Relaxed structures: Ga6Se5S

Hydrostatic pressure was applied to Ga6Se5S. The atoms and the lattice relaxed at each pressure.

Ga6Se5S (P3m1), relaxed in r2SCAN+D3(BJ)-ATM (our DFT code):
{"group": "P3m1", "cell": {"a": 3.731, "c": 24.1}, "sites": [["Ga", "1a", 0, 0, 0.0535], ["Ga", "1a", 0, 0, 0.9526], ["Ga", "1b", "1/3", "2/3", 0.6158], ["Ga", "1b", "1/3", "2/3", 0.7167], ["Ga", "1c", "2/3", "1/3", 0.279], ["Ga", "1c", "2/3", "1/3", 0.3801], ["S", "1b", "1/3", "2/3", 0.2376], ["Se", "1a", 0, 0, 0.5674], ["Se", "1a", 0, 0, 0.765], ["Se", "1b", "1/3", "2/3", 0.4284], ["Se", "1c", "2/3", "1/3", 0.1017], ["Se", "1c", "2/3", "1/3", 0.9042]]}

Ga6Se5S (P3m1), at 1.5 GPa, relaxed in r2SCAN+D3(BJ) (our DFT code):
{"group": "P3m1", "cell": {"a": 3.699, "c": 23.259}, "sites": [["Ga", "1a", 0, 0, 0.0549], ["Ga", "1a", 0, 0, 0.9511], ["Ga", "1b", "1/3", "2/3", 0.6144], ["Ga", "1b", "1/3", "2/3", 0.7182], ["Ga", "1c", "2/3", "1/3", 0.2775], ["Ga", "1c", "2/3", "1/3", 0.3815], ["S", "1b", "1/3", "2/3", 0.2344], ["Se", "1a", 0, 0, 0.5641], ["Se", "1a", 0, 0, 0.7684], ["Se", "1b", "1/3", "2/3", 0.4317], ["Se", "1c", "2/3", "1/3", 0.105], ["Se", "1c", "2/3", "1/3", 0.9008]]}

Ga6Se5S (P3m1), at 1.5 GPa, relaxed in rVV10 (our DFT code):
{"group": "P3m1", "cell": {"a": 3.784, "c": 23.249}, "sites": [["Ga", "1a", 0, 0, 0.056], ["Ga", "1a", 0, 0, 0.9503], ["Ga", "1b", "1/3", "2/3", 0.6134], ["Ga", "1b", "1/3", "2/3", 0.7191], ["Ga", "1c", "2/3", "1/3", 0.2764], ["Ga", "1c", "2/3", "1/3", 0.3823], ["S", "1b", "1/3", "2/3", 0.2327], ["Se", "1a", 0, 0, 0.5619], ["Se", "1a", 0, 0, 0.7703], ["Se", "1b", "1/3", "2/3", 0.4335], ["Se", "1c", "2/3", "1/3", 0.1071], ["Se", "1c", "2/3", "1/3", 0.8988]]}

Ga6Se5S (P3m1), at 1.5 GPa, relaxed in r2SCAN+D3(BJ)-ATM (our DFT code):
{"group": "P3m1", "cell": {"a": 3.703, "c": 23.341}, "sites": [["Ga", "1a", 0, 0, 0.0548], ["Ga", "1a", 0, 0, 0.9513], ["Ga", "1b", "1/3", "2/3", 0.6145], ["Ga", "1b", "1/3", "2/3", 0.718], ["Ga", "1c", "2/3", "1/3", 0.2777], ["Ga", "1c", "2/3", "1/3", 0.3814], ["S", "1b", "1/3", "2/3", 0.2348], ["Se", "1a", 0, 0, 0.5644], ["Se", "1a", 0, 0, 0.768], ["Se", "1b", "1/3", "2/3", 0.4313], ["Se", "1c", "2/3", "1/3", 0.1047], ["Se", "1c", "2/3", "1/3", 0.9011]]}

Ga6Se5S (P3m1), at 1.5 GPa, relaxed in HSE06+D3(BJ) (our DFT code):
{"group": "P3m1", "cell": {"a": 3.673, "c": 22.854}, "sites": [["Ga", "1a", 0, 0, 0.0556], ["Ga", "1a", 0, 0, 0.95], ["Ga", "1b", "1/3", "2/3", 0.6135], ["Ga", "1b", "1/3", "2/3", 0.7191], ["Ga", "1c", "2/3", "1/3", 0.2767], ["Ga", "1c", "2/3", "1/3", 0.3826], ["S", "1b", "1/3", "2/3", 0.2329], ["Se", "1a", 0, 0, 0.5621], ["Se", "1a", 0, 0, 0.7703], ["Se", "1b", "1/3", "2/3", 0.4338], ["Se", "1c", "2/3", "1/3", 0.1067], ["Se", "1c", "2/3", "1/3", 0.8986]]}

Ga6Se5S (P3m1), at 1.5 GPa, relaxed in LDA (CP2K):
{"group": "P3m1", "cell": {"a": 3.674, "c": 22.791}, "sites": [["Ga", "1a", 0, 0, 0.056], ["Ga", "1a", 0, 0, 0.951], ["Ga", "1b", "1/3", "2/3", 0.6136], ["Ga", "1b", "1/3", "2/3", 0.7187], ["Ga", "1c", "2/3", "1/3", 0.2766], ["Ga", "1c", "2/3", "1/3", 0.3818], ["S", "1b", "1/3", "2/3", 0.2322], ["Se", "1a", 0, 0, 0.5618], ["Se", "1a", 0, 0, 0.7703], ["Se", "1b", "1/3", "2/3", 0.4335], ["Se", "1c", "2/3", "1/3", 0.1075], ["Se", "1c", "2/3", "1/3", 0.8991]]}

Ga6Se5S (P3m1), at 3 GPa, relaxed in r2SCAN+D3(BJ) (our DFT code):
{"group": "P3m1", "cell": {"a": 3.674, "c": 22.837}, "sites": [["Ga", "1a", 0, 0, 0.0556], ["Ga", "1a", 0, 0, 0.9505], ["Ga", "1b", "1/3", "2/3", 0.6138], ["Ga", "1b", "1/3", "2/3", 0.7188], ["Ga", "1c", "2/3", "1/3", 0.2768], ["Ga", "1c", "2/3", "1/3", 0.3821], ["S", "1b", "1/3", "2/3", 0.2328], ["Se", "1a", 0, 0, 0.5624], ["Se", "1a", 0, 0, 0.77], ["Se", "1b", "1/3", "2/3", 0.4333], ["Se", "1c", "2/3", "1/3", 0.1067], ["Se", "1c", "2/3", "1/3", 0.8991]]}

Ga6Se5S (P3m1), at 3 GPa, relaxed in rVV10 (our DFT code):
{"group": "P3m1", "cell": {"a": 3.754, "c": 22.875}, "sites": [["Ga", "1a", 0, 0, 0.0565], ["Ga", "1a", 0, 0, 0.9499], ["Ga", "1b", "1/3", "2/3", 0.613], ["Ga", "1b", "1/3", "2/3", 0.7196], ["Ga", "1c", "2/3", "1/3", 0.2759], ["Ga", "1c", "2/3", "1/3", 0.3828], ["S", "1b", "1/3", "2/3", 0.2313], ["Se", "1a", 0, 0, 0.5605], ["Se", "1a", 0, 0, 0.7718], ["Se", "1b", "1/3", "2/3", 0.4349], ["Se", "1c", "2/3", "1/3", 0.1085], ["Se", "1c", "2/3", "1/3", 0.8974]]}

Ga6Se5S (P3m1), at 3 GPa, relaxed in r2SCAN+D3(BJ)-ATM (our DFT code):
{"group": "P3m1", "cell": {"a": 3.678, "c": 22.899}, "sites": [["Ga", "1a", 0, 0, 0.0555], ["Ga", "1a", 0, 0, 0.9506], ["Ga", "1b", "1/3", "2/3", 0.6139], ["Ga", "1b", "1/3", "2/3", 0.7187], ["Ga", "1c", "2/3", "1/3", 0.2769], ["Ga", "1c", "2/3", "1/3", 0.3821], ["S", "1b", "1/3", "2/3", 0.2331], ["Se", "1a", 0, 0, 0.5626], ["Se", "1a", 0, 0, 0.7698], ["Se", "1b", "1/3", "2/3", 0.4331], ["Se", "1c", "2/3", "1/3", 0.1064], ["Se", "1c", "2/3", "1/3", 0.8994]]}

Ga6Se5S (P3m1), at 3 GPa, relaxed in HSE06+D3(BJ) (our DFT code):
{"group": "P3m1", "cell": {"a": 3.648, "c": 22.501}, "sites": [["Ga", "1a", 0, 0, 0.0562], ["Ga", "1a", 0, 0, 0.9495], ["Ga", "1b", "1/3", "2/3", 0.613], ["Ga", "1b", "1/3", "2/3", 0.7196], ["Ga", "1c", "2/3", "1/3", 0.2762], ["Ga", "1c", "2/3", "1/3", 0.3831], ["S", "1b", "1/3", "2/3", 0.2314], ["Se", "1a", 0, 0, 0.5606], ["Se", "1a", 0, 0, 0.7718], ["Se", "1b", "1/3", "2/3", 0.4352], ["Se", "1c", "2/3", "1/3", 0.1082], ["Se", "1c", "2/3", "1/3", 0.8972]]}

Ga6Se5S (P3m1), at 3 GPa, relaxed in LDA (CP2K):
{"group": "P3m1", "cell": {"a": 3.649, "c": 22.409}, "sites": [["Ga", "1a", 0, 0, 0.0565], ["Ga", "1a", 0, 0, 0.9503], ["Ga", "1b", "1/3", "2/3", 0.613], ["Ga", "1b", "1/3", "2/3", 0.7193], ["Ga", "1c", "2/3", "1/3", 0.2761], ["Ga", "1c", "2/3", "1/3", 0.3825], ["S", "1b", "1/3", "2/3", 0.2308], ["Se", "1a", 0, 0, 0.5601], ["Se", "1a", 0, 0, 0.7719], ["Se", "1b", "1/3", "2/3", 0.4351], ["Se", "1c", "2/3", "1/3", 0.109], ["Se", "1c", "2/3", "1/3", 0.8973]]}

Ga6Se5S (P3m1), at 6 GPa, relaxed in r2SCAN+D3(BJ) (our DFT code):
{"group": "P3m1", "cell": {"a": 3.629, "c": 22.29}, "sites": [["Ga", "1a", 0, 0, 0.0563], ["Ga", "1a", 0, 0, 0.9498], ["Ga", "1b", "1/3", "2/3", 0.6131], ["Ga", "1b", "1/3", "2/3", 0.7196], ["Ga", "1c", "2/3", "1/3", 0.2761], ["Ga", "1c", "2/3", "1/3", 0.3828], ["S", "1b", "1/3", "2/3", 0.2307], ["Se", "1a", 0, 0, 0.5601], ["Se", "1a", 0, 0, 0.7722], ["Se", "1b", "1/3", "2/3", 0.4354], ["Se", "1c", "2/3", "1/3", 0.1088], ["Se", "1c", "2/3", "1/3", 0.8969]]}

Ga6Se5S (P3m1), at 6 GPa, relaxed in rVV10 (our DFT code):
{"group": "P3m1", "cell": {"a": 3.7, "c": 22.374}, "sites": [["Ga", "1a", 0, 0, 0.0571], ["Ga", "1a", 0, 0, 0.9494], ["Ga", "1b", "1/3", "2/3", 0.6125], ["Ga", "1b", "1/3", "2/3", 0.7202], ["Ga", "1c", "2/3", "1/3", 0.2753], ["Ga", "1c", "2/3", "1/3", 0.3833], ["S", "1b", "1/3", "2/3", 0.2294], ["Se", "1a", 0, 0, 0.5585], ["Se", "1a", 0, 0, 0.7737], ["Se", "1b", "1/3", "2/3", 0.4368], ["Se", "1c", "2/3", "1/3", 0.1104], ["Se", "1c", "2/3", "1/3", 0.8954]]}

Ga6Se5S (P3m1), at 6 GPa, relaxed in LDA (GPAW):
{"group": "P3m1", "cell": {"a": 3.605, "c": 21.863}, "sites": [["Ga", "1a", 0, 0, 0.0571], ["Ga", "1a", 0, 0, 0.9491], ["Ga", "1b", "1/3", "2/3", 0.6124], ["Ga", "1b", "1/3", "2/3", 0.7203], ["Ga", "1c", "2/3", "1/3", 0.2755], ["Ga", "1c", "2/3", "1/3", 0.3836], ["S", "1b", "1/3", "2/3", 0.2279], ["Se", "1a", 0, 0, 0.5574], ["Se", "1a", 0, 0, 0.7749], ["Se", "1b", "1/3", "2/3", 0.4382], ["Se", "1c", "2/3", "1/3", 0.1114], ["Se", "1c", "2/3", "1/3", 0.8941]]}

Ga6Se5S (P3m1), at 6 GPa, relaxed in r2SCAN+D3(BJ)-ATM (our DFT code):
{"group": "P3m1", "cell": {"a": 3.632, "c": 22.333}, "sites": [["Ga", "1a", 0, 0, 0.0563], ["Ga", "1a", 0, 0, 0.9499], ["Ga", "1b", "1/3", "2/3", 0.6131], ["Ga", "1b", "1/3", "2/3", 0.7195], ["Ga", "1c", "2/3", "1/3", 0.2761], ["Ga", "1c", "2/3", "1/3", 0.3828], ["S", "1b", "1/3", "2/3", 0.2309], ["Se", "1a", 0, 0, 0.5603], ["Se", "1a", 0, 0, 0.772], ["Se", "1b", "1/3", "2/3", 0.4353], ["Se", "1c", "2/3", "1/3", 0.1087], ["Se", "1c", "2/3", "1/3", 0.8971]]}

Ga6Se5S (P3m1), at 6 GPa, relaxed in HSE06+D3(BJ) (our DFT code):
{"group": "P3m1", "cell": {"a": 3.603, "c": 22.032}, "sites": [["Ga", "1a", 0, 0, 0.0569], ["Ga", "1a", 0, 0, 0.9491], ["Ga", "1b", "1/3", "2/3", 0.6124], ["Ga", "1b", "1/3", "2/3", 0.7202], ["Ga", "1c", "2/3", "1/3", 0.2754], ["Ga", "1c", "2/3", "1/3", 0.3835], ["S", "1b", "1/3", "2/3", 0.2294], ["Se", "1a", 0, 0, 0.5586], ["Se", "1a", 0, 0, 0.7737], ["Se", "1b", "1/3", "2/3", 0.437], ["Se", "1c", "2/3", "1/3", 0.1103], ["Se", "1c", "2/3", "1/3", 0.8953]]}
